Relaxed structures: Cu2CdSnSe4

Biaxial strain was applied to Cu2CdSnSe4 in the (001) plane. Positive strain is tensile. The atoms and the rest of the lattice relaxed, so that the only stress is the imposed one.

Cu2CdSnSe4 (I-42m), relaxed in PBE (Quantum ESPRESSO) (doubtful):
{"group": "I-42m", "cell": {"a": 5.908, "c": 11.588}, "sites": [["Cd", "2a", 0, 0, 0], ["Cu", "4d", 0, 0.5, 0.25], ["Se", "8i", 0.2449, 0.2449, 0.3587], ["Sn", "2b", 0, 0, 0.5]]}

Cu2CdSnSe4 (I-42m), +1% biaxial strain in the (001) plane, relaxed in PBE (Quantum ESPRESSO) (doubtful):
{"group": "I-42m", "cell": {"a": 5.968, "c": 11.443}, "sites": [["Cd", "2a", 0, 0, 0], ["Cu", "4d", 0, 0.5, 0.25], ["Se", "8i", 0.2446, 0.2446, 0.3583], ["Sn", "2b", 0, 0, 0.5]]}

Cu2CdSnSe4 (I-42m), +2% biaxial strain in the (001) plane, relaxed in PBE (Quantum ESPRESSO) (doubtful):
{"group": "I-42m", "cell": {"a": 6.027, "c": 11.292}, "sites": [["Cd", "2a", 0, 0, 0], ["Cu", "4d", 0, 0.5, 0.25], ["Se", "8i", 0.2443, 0.2443, 0.3578], ["Sn", "2b", 0, 0, 0.5]]}

Cu2CdSnSe4 (I-42m), +3% biaxial strain in the (001) plane, relaxed in PBE (Quantum ESPRESSO) (doubtful):
{"group": "I-42m", "cell": {"a": 6.086, "c": 11.138}, "sites": [["Cd", "2a", 0, 0, 0], ["Cu", "4d", 0, 0.5, 0.25], ["Se", "8i", 0.244, 0.244, 0.3574], ["Sn", "2b", 0, 0, 0.5]]}

Cu2CdSnSe4 (I-42m), +3% biaxial strain in the (001) plane, other dimensions held, relaxed in PBE (Quantum ESPRESSO) (doubtful):
{"group": "I-42m", "cell": {"a": 6.086, "c": 11.59}, "sites": [["Cd", "2a", 0, 0, 0], ["Cu", "4d", 0, 0.5, 0.25], ["Se", "8i", 0.2438, 0.2438, 0.3588], ["Sn", "2b", 0, 0, 0.5]]}
